Relaxed structures: MoN

Biaxial strain was applied to MoN in the (0001) plane. Positive strain is tensile. The atoms and the rest of the lattice relaxed, so that the only stress is the imposed one.

MoN (P-6m2), -3% biaxial strain in the (0001) plane, relaxed in PBEsol (VASP):
{"group": "P-6m2", "cell": {"a": 2.76, "c": 2.882}, "sites": [["Mo", "1a", 0, 0, 0], ["N", "1f", "2/3", "1/3", 0.5]]}

MoN (P-6m2), -1.5% biaxial strain in the (0001) plane, relaxed in PBEsol (VASP):
{"group": "P-6m2", "cell": {"a": 2.803, "c": 2.855}, "sites": [["Mo", "1a", 0, 0, 0], ["N", "1f", "2/3", "1/3", 0.5]]}

MoN (P-6m2), +1.5% biaxial strain in the (0001) plane, relaxed in PBEsol (VASP):
{"group": "P-6m2", "cell": {"a": 2.889, "c": 2.8}, "sites": [["Mo", "1a", 0, 0, 0], ["N", "1f", "2/3", "1/3", 0.5]]}

MoN (P-6m2), +3% biaxial strain in the (0001) plane, relaxed in PBEsol (VASP):
{"group": "P-6m2", "cell": {"a": 2.931, "c": 2.777}, "sites": [["Mo", "1a", 0, 0, 0], ["N", "1f", "2/3", "1/3", 0.5]]}

MoN (P-6m2), +3% biaxial strain in the (0001) plane, other dimensions held, relaxed in PBEsol (VASP):
{"group": "P-6m2", "cell": {"a": 2.931, "c": 2.827}, "sites": [["Mo", "1a", 0, 0, 0], ["N", "1f", "2/3", "1/3", 0.5]]}
